Ba3AlInO6 (Cmcm)

Ba3AlInO6 was modelled from Ba3In2O6 (I4/mmm) by replacing 50% of the In by Al in an ordered pattern.

How was it computed?
VASP relaxed the cell in r2SCAN, with PBE PAW potentials (O, Al, In_d, Ba_sv_GW), a 520 eV cutoff, Gaussian smearing of 0.02 eV. That geometry also served for the hybrid HSE06 (VASP). A copy was also relaxed with PBEsol (VASP).

Computing times, on virtual CPUs of a shared Intel Xeon server
Method | k-points | One run
r2SCAN (VASP) | 4×4×4 | not given
r2SCAN (GPAW) | 4×4×4 | 30 min on 8 CPUs
PBEsol (VASP) | 4×4×4 | not given
r2SCANh (VASP) | 2×2×2 | not given
HSE06 (VASP) | 2×2×2 | not given
One run is the wall time to compute the 22-atom cell from scratch, at fixed geometry with those k-points, plus any analysis of its bands, orbitals and charges, which differs between methods.

What does the calculation predict?
Band gap (eV): r2SCAN gives 1.61, HSE06 gives 2.61, PBEsol gives 1.20
Formation energy (eV/atom): r2SCAN gives −2.773, PBEsol gives −2.594
Volume per atom (Å³): r2SCAN gives 15.96, PBEsol gives 15.66
Harmonic-mean electron mass (m_e): r2SCAN gives 0.477
Harmonic-mean hole mass (m_e): r2SCAN gives 1.25

In r2SCAN the gap is direct in this ordered cell; the valence edge is mainly O p.

What is known of its stability?
At 0 K, the machine-learned potential MACE-MPA-0 finds no imaginary vibration at the zone centre. Its r2SCAN energy of mixing from Ba3In2O6 and Ba3Al2O6 in the I4/mmm structure is −15 meV/atom.

Where are the atoms?
data_Ba3AlInO6
_symmetry_space_group_name_H-M 'Cmcm'
_symmetry_Int_Tables_number 63
_cell_length_a 5.694
_cell_length_b 21.668
_cell_length_c 5.692
_cell_angle_alpha 90
_cell_angle_beta 90
_cell_angle_gamma 90
loop_
_atom_site_label
_atom_site_fract_x
_atom_site_fract_y
_atom_site_fract_z
O1 0 0.0612 0.25
O2 0 0.4472 0.25
O3 0.2331 0.1639 0.0163
Al1 0 0.1445 0.25
In1 0 0.3512 0.25
Ba1 0 0.2498 0.75
Ba2 0 0.066 0.75
Ba3 0 0.568 0.25